Relaxed structures: AgPS

In AgPS, one S atom in 8 was replaced by Se, Te or Bi. All runs used one cell of 24 atoms, in which the atoms and the lattice relaxed.

AgPS (Pnma), relaxed in r2SCAN (our DFT code):
{"group": "Pnma", "cell": {"a": 11.993, "b": 3.542, "c": 5.876}, "sites": [["Ag", "4c", 0.1468, 0.25, 0.0913], ["P", "4c", 0.0013, 0.25, 0.3738], ["S", "4c", 0.1572, 0.75, 0.7665]]}

Se substituting for S in AgPS (Pnma), 1 in 8, relaxed in r2SCAN (our DFT code):
24
Lattice="0.0044 3.551 5.8989 0.0044 -3.551 5.8989 12.0443 0 0.009" pbc="T T T"
Se 4.095 0.888 1.699
P 0.011 0.888 2.188
Ag 7.847 0.888 2.441
Ag 4.267 -1.073 3.548
P 12.02 -0.886 3.687
S 7.932 -0.893 4.326
S 1.876 -0.888 4.509
S 1.876 2.664 4.509
P 6.039 -0.914 5.171
P 6.039 2.69 5.171
Ag 10.283 -0.869 5.362
Ag 10.283 2.645 5.362
Ag 1.734 -2.663 6.401
Ag 1.727 0.888 6.41
P 6.04 0.888 6.632
P 6.127 -2.663 6.665
S 10.165 -2.663 7.259
S 10.146 0.888 7.283
S 4.116 0.888 7.394
P 0.006 0.888 8.096
Ag 7.776 0.888 8.31
Ag 4.272 -0.703 9.447
P 12.025 -0.889 9.586
S 7.937 -0.882 10.225

Se substituting for S in AgPS (Pnma), 1 in 8, relaxed in PBEsol (our DFT code):
24
Lattice="0.0017 3.5264 5.8166 0.0017 -3.5264 5.8166 11.8673 0 0.0035" pbc="T T T"
Se 4.022 0.882 1.721
P 0.03 0.882 2.151
Ag 7.766 0.882 2.415
Ag 4.173 -1.089 3.493
P 11.823 -0.88 3.639
S 7.833 -0.891 4.227
S 1.867 -0.885 4.481
S 1.867 2.648 4.481
P 5.93 -0.914 5.088
P 5.93 2.677 5.088
Ag 10.103 -0.862 5.288
Ag 10.103 2.625 5.288
Ag 1.734 -2.645 6.309
Ag 1.712 0.882 6.308
P 5.967 0.882 6.539
P 6.058 -2.645 6.584
S 9.996 -2.645 7.116
S 9.97 0.882 7.141
S 4.027 0.882 7.308
P 0.017 0.882 7.975
Ag 7.685 0.882 8.192
Ag 4.175 -0.674 9.309
P 11.825 -0.883 9.455
S 7.834 -0.872 10.044

Se substituting for S in AgPS (Pnma), 1 in 8, relaxed in HSE06 (VASP):
24
Lattice="0.0048 3.5485 5.9288 0.0048 -3.5485 5.9288 12.0702 0 0.0098" pbc="T T T"
Se 4.11 0.887 1.664
P 0.004 0.887 2.216
Ag 7.862 0.887 2.455
Ag 4.256 -1.011 3.564
P 12.045 -0.887 3.694
S 7.923 -0.891 4.353
S 1.852 -0.885 4.527
S 1.852 2.659 4.527
P 6.051 -0.906 5.209
P 6.051 2.68 5.209
Ag 10.284 -0.884 5.393
Ag 10.284 2.658 5.393
Ag 1.729 -2.661 6.422
Ag 1.783 0.887 6.452
P 6.133 -2.661 6.674
P 6.065 0.887 6.662
S 10.202 -2.661 7.314
S 10.209 0.887 7.317
S 4.173 0.887 7.46
P 0.018 0.887 8.147
Ag 7.833 0.887 8.355
Ag 4.261 -0.763 9.493
P 12.049 -0.887 9.623
S 7.928 -0.884 10.282

Te substituting for S in AgPS (Pnma), 1 in 8, relaxed in r2SCAN (our DFT code):
24
Lattice="0.0007 3.5827 5.9243 0.0007 -3.5827 5.9243 12.1255 0 0.0013" pbc="T T T"
Te 4.045 0.896 1.801
P 12.104 0.896 2.189
Ag 7.945 0.896 2.488
Ag 4.301 -1.191 3.624
P 12.075 -0.896 3.676
S 7.997 -0.909 4.325
S 1.845 -0.898 4.521
S 1.845 2.689 4.521
P 6.118 -0.948 5.204
P 6.118 2.739 5.204
Ag 10.349 -0.88 5.374
Ag 10.349 2.672 5.374
Ag 1.647 -2.687 6.376
Ag 1.722 0.896 6.421
P 6.098 0.896 6.644
P 6.277 -2.687 6.686
S 10.215 -2.687 7.268
S 10.221 0.896 7.284
S 4.165 0.896 7.372
P 12.121 0.896 8.124
Ag 7.841 0.896 8.33
Ag 4.302 -0.601 9.549
P 12.076 -0.895 9.6
S 7.998 -0.883 10.25

Te substituting for S in AgPS (Pnma), 1 in 8, relaxed in PBEsol (our DFT code):
24
Lattice="-0.0017 3.5643 5.8296 -0.0017 -3.5643 5.8296 11.936 0 -0.0035" pbc="T T T"
Te 3.979 0.891 1.795
P -0.001 0.891 2.148
Ag 7.857 0.891 2.465
Ag 4.196 -1.203 3.56
P 11.865 -0.891 3.616
S 7.883 -0.908 4.222
S 1.838 -0.892 4.482
S 1.838 2.674 4.482
P 5.993 -0.949 5.116
P 5.993 2.731 5.116
Ag 10.16 -0.874 5.291
Ag 10.16 2.656 5.291
Ag 1.637 -2.673 6.259
Ag 1.716 0.891 6.308
P 6.026 0.891 6.535
P 6.214 -2.673 6.581
S 10.037 -2.673 7.109
S 10.035 0.891 7.129
S 4.072 0.891 7.288
P 0.011 0.891 7.987
Ag 7.744 0.891 8.203
P 11.863 -0.891 9.445
Ag 4.194 -0.579 9.39
S 7.881 -0.874 10.051

Te substituting for S in AgPS (Pnma), 1 in 8, relaxed in HSE06 (VASP):
24
Lattice="0.0057 3.5665 5.9678 0.0057 -3.5665 5.9678 12.1593 0 0.0116" pbc="T T T"
Te 4.057 0.892 1.787
P 12.131 0.892 2.231
Ag 7.957 0.892 2.505
Ag 4.303 -1.133 3.659
P 12.113 -0.895 3.705
S 8.003 -0.904 4.367
S 1.825 -0.892 4.55
S 1.825 2.675 4.55
P 6.145 -0.936 5.252
P 6.145 2.719 5.252
Ag 10.359 -0.9 5.424
Ag 10.359 2.684 5.424
Ag 1.655 -2.675 6.423
Ag 1.786 0.892 6.48
P 6.279 -2.675 6.722
P 6.126 0.892 6.693
S 10.298 0.892 7.34
S 10.262 -2.675 7.355
S 4.226 0.892 7.446
P 0.012 0.892 8.188
Ag 7.907 0.892 8.392
Ag 4.308 -0.65 9.627
P 12.118 -0.889 9.672
S 8.009 -0.879 10.335

Bi substituting for S in AgPS (Pnma), 1 in 8, relaxed in r2SCAN (our DFT code):
24
Lattice="0.0569 3.4988 5.9851 0.0569 -3.4988 5.9851 12.2393 0 0.117" pbc="T T T"
Bi 3.928 0.875 1.872
P 12.194 0.875 2.262
Ag 8.005 0.875 2.595
Ag 4.452 -1.134 3.794
P 12.204 -0.869 3.778
S 1.872 -0.863 4.486
S 8.14 -0.869 4.473
S 1.872 2.613 4.486
P 6.275 -0.942 5.376
P 6.275 2.691 5.376
Ag 10.499 -0.884 5.498
Ag 10.499 2.634 5.498
Ag 1.655 -2.624 6.347
Ag 1.828 0.875 6.477
P 6.266 0.875 6.824
P 6.401 -2.624 6.868
S 10.341 -2.624 7.446
S 10.407 0.875 7.441
S 4.301 0.875 7.595
P 12.306 0.875 8.282
Ag 8.028 0.875 8.505
P 12.261 -0.88 9.763
Ag 4.509 -0.616 9.779
S 8.197 -0.88 10.459

Bi substituting for S in AgPS (Pnma), 1 in 8, relaxed in PBEsol (our DFT code):
24
Lattice="0.0502 3.4737 5.9021 0.0502 -3.4737 5.9021 12.0433 0 0.1036" pbc="T T T"
Bi 3.869 0.868 1.859
P 12.017 0.868 2.205
Ag 7.919 0.868 2.56
Ag 4.332 -1.159 3.742
P 11.993 -0.858 3.723
S 8.022 -0.866 4.368
S 1.868 -0.846 4.465
S 1.868 2.583 4.465
P 6.145 -0.94 5.283
P 6.145 2.677 5.283
Ag 10.305 -0.858 5.416
Ag 10.305 2.594 5.416
Ag 1.629 -2.605 6.24
Ag 1.826 0.868 6.401
P 6.172 0.868 6.724
P 6.327 -2.605 6.771
S 10.153 -2.605 7.283
S 10.207 0.868 7.306
S 4.187 0.868 7.515
P 0.077 0.868 8.05
Ag 7.905 0.868 8.383
P 12.043 -0.879 9.625
Ag 4.382 -0.578 9.644
S 8.072 -0.871 10.27

Bi substituting for S in AgPS (Pnma), 1 in 8, relaxed in HSE06 (VASP):
24
Lattice="0.0617 3.4847 6.013 0.0617 -3.4847 6.013 12.2913 0 0.1269" pbc="T T T"
Bi 3.941 0.871 1.83
P 12.241 0.871 2.299
Ag 8.044 0.871 2.606
Ag 4.475 -1.073 3.817
P 12.258 -0.866 3.794
S 1.856 -0.855 4.49
S 8.158 -0.862 4.515
P 6.312 -0.929 5.419
P 6.312 2.671 5.419
Ag 10.53 -0.884 5.538
Ag 10.53 2.626 5.538
Ag 1.645 -2.614 6.355
Ag 1.861 0.871 6.506
P 6.42 -2.614 6.893
P 6.31 0.871 6.86
S 10.411 -2.614 7.508
S 10.489 0.871 7.493
S 4.373 0.871 7.649
P 12.366 0.871 8.341
Ag 8.097 0.871 8.564
P 12.319 -0.876 9.807
Ag 4.536 -0.67 9.83
S 1.918 -0.888 10.503
S 8.219 -0.88 10.528
